Relaxed structures: NiCuSi

In NiCuSi, one Cu atom in 8 was replaced by Zn, Ag or Au. All runs used one cell of 24 atoms, in which the atoms and the lattice relaxed.

NiCuSi (F-43m), relaxed in r2SCAN (VASP):
{"group": "F-43m", "cell": {"a": 5.385}, "sites": [["Cu", "4c", 0.25, 0.25, 0.25], ["Ni", "4a", 0, 0, 0], ["Si", "4d", 0.25, 0.25, 0.75]]}

Zn substituting for Cu in NiCuSi (F-43m), 1 in 8, relaxed in PBEsol (VASP):
{"group": "F-43m", "cell": {"a": 10.76}, "sites": [["Cu", "4b", 0, 0, 0.5], ["Cu", "24g", 0.0004, 0.25, 0.25], ["Ni", "16e", 0.1251, 0.1251, 0.1251], ["Ni", "16e", 0.1255, 0.1255, 0.6255], ["Si", "4c", 0.25, 0.25, 0.25], ["Si", "4d", 0.25, 0.25, 0.75], ["Si", "24f", 0, 0, 0.2529], ["Zn", "4a", 0, 0, 0]]}

Ag substituting for Cu in NiCuSi (F-43m), 1 in 8, relaxed in PBEsol (VASP):
{"group": "F-43m", "cell": {"a": 10.813}, "sites": [["Ag", "4a", 0, 0, 0], ["Cu", "4b", 0, 0, 0.5], ["Cu", "24g", 0.0018, 0.25, 0.75], ["Ni", "16e", 0.1253, 0.1253, 0.6253], ["Ni", "16e", 0.129, 0.129, 0.129], ["Si", "4c", 0.25, 0.25, 0.25], ["Si", "4d", 0.25, 0.25, 0.75], ["Si", "24f", 0, 0, 0.2544]]}

Au substituting for Cu in NiCuSi (F-43m), 1 in 8, relaxed in PBEsol (VASP):
{"group": "F-43m", "cell": {"a": 10.818}, "sites": [["Au", "4a", 0, 0, 0], ["Cu", "4b", 0, 0, 0.5], ["Cu", "24g", 0.0021, 0.25, 0.75], ["Ni", "16e", 0.1252, 0.1252, 0.6252], ["Ni", "16e", 0.1293, 0.1293, 0.1293], ["Si", "4c", 0.25, 0.25, 0.25], ["Si", "4d", 0.25, 0.25, 0.75], ["Si", "24f", 0, 0, 0.2541]]}

Au substituting for Cu in NiCuSi (F-43m), 1 in 8, relaxed in r2SCAN (VASP):
{"group": "F-43m", "cell": {"a": 10.85}, "sites": [["Au", "4a", 0, 0, 0], ["Cu", "4b", 0, 0, 0.5], ["Cu", "24g", 0.0022, 0.25, 0.75], ["Ni", "16e", 0.1253, 0.1253, 0.6253], ["Ni", "16e", 0.1293, 0.1293, 0.1293], ["Si", "4c", 0.25, 0.25, 0.25], ["Si", "4d", 0.25, 0.25, 0.75], ["Si", "24f", 0, 0, 0.2547]]}
